Computed properties of NbPt3S4Se4 (P2/m)

This crystal was built from SnPt3S4Se4 (P2/m; itself made from PtSe2 by substitution) by replacing Sn by Nb.

Structure relaxed by rVV10 in a DFT program. Also run on that structure: r2SCAN.

Computing times, on virtual CPUs of a shared Intel Xeon (Granite Rapids) server
Method | k-points | One run
rVV10 | 5×9×3 | 3.1 min on 1 CPU
r2SCAN | 5×9×3 | 1.7 min on 2 CPUs
One run is the wall time to compute the 12-atom cell from scratch, at fixed geometry with those k-points, plus any analysis of its bands, orbitals and charges, which differs between methods.

A machine-learned potential finds that this structure, once disturbed, distorts and gains at least 33 meV per atom. The density of states is a broadened average over interpolated bands, and can be 20% or more from the value at the Fermi level itself. The formation energy's elemental references include the S8 molecule. The geometry comes from the rVV10 functional, which tends to make lattice constants too large, by up to about 3%.

The crystal is monoclinic, P2/m (No. 10), with a = 6.313 Å, b = 3.658 Å, c = 11.004 Å, β = 90.3°. Its sites are S 2n (0.167, 1/2, 0.6124), 2m (0.333, 0, 0.3885); Se 2n (0.173, 1/2, 0.1428), 2m (0.664, 0, 0.1373); Nb 1a (0, 0, 0); Pt 1c (0, 0, 1/2), 1e (1/2, 1/2, 0), 1h (1/2, 1/2, 1/2).

At 0 K, rVV10 finds it unstable, with imaginary vibration at the zone centre (down to 118i cm⁻¹).

Property | Method and value
Formation energy (eV/atom) | rVV10 gives −0.454
Volume per atom (Å³) | rVV10 gives 21.17
Density of states within 0.4 eV of E_F (states/eV per atom) | rVV10 gives 0.34, r2SCAN gives 0.29
Highest phonon at Γ (cm⁻¹) | rVV10 gives 321

It has no band gap in rVV10. The tight-binding model GFN1-xTB has no result, as it relaxes the crystal to another structure.